Computed properties of Pb2HfTiO6 (I4/m)

This crystal was built from Sr2HfTiO6 (I4/m; itself made from SrHfO3 by substitution) by replacing Sr by Pb.

Method
The geometry is from PBE (VASP, 520 eV cutoff) under symmetry constraints. Values from local-orbital LDA+U (SIESTA; U = 3 eV on Ti 3d) follow a separate relaxation.

A machine-learned potential finds that this structure, once disturbed, distorts and gains at least 9 meV per atom. Spin-orbit coupling is left out of the properties listed below, though the crystal holds Pb.

Structure
The crystal is tetragonal (I4/m). Its primitive cell in POSCAR format:
Pb2HfTiO6
1.0
-2.8549 2.8549 4.0794
2.8549 -2.8549 4.0794
2.8549 2.8549 -4.0794
O Ti Pb Hf
6 1 2 1
Direct
0.7215 0.2088 0.9303
0.2088 0.2785 0.4873
0.7912 0.7215 0.5127
0.2785 0.7912 0.0697
0.756 0.756 0
0.244 0.244 0
0 0 0
0.25 0.75 0.5
0.75 0.25 0.5
0.5 0.5 0

Properties
Band gap (eV): PBE gives 2.21, LDA+U gives 2.31
Formation energy (eV/atom): PBE gives −2.436
Volume per atom (Å³): PBE gives 13.30, LDA+U gives 12.64
Harmonic-mean electron mass (m_e): LDA+U gives 0.275
Mean electronic permittivity: PBE gives 7.30

In PBE the gap is indirect; the valence edge is mainly O p and Pb s; the conduction edge is mainly Ti d.

Stability
At 0 K, PBE finds it unstable, with imaginary vibration at the zone centre (down to 71i cm⁻¹).

Computing times, on virtual CPUs of a shared server
Method | k-points | One run
PBE (VASP) | 6×6×6 | not given
LDA+U (SIESTA) | 6×6×6 | 63 s on 4 CPUs
One run is the wall time to compute the 10-atom cell from scratch, at fixed geometry with those k-points, plus any analysis of its bands, orbitals and charges, which differs between methods.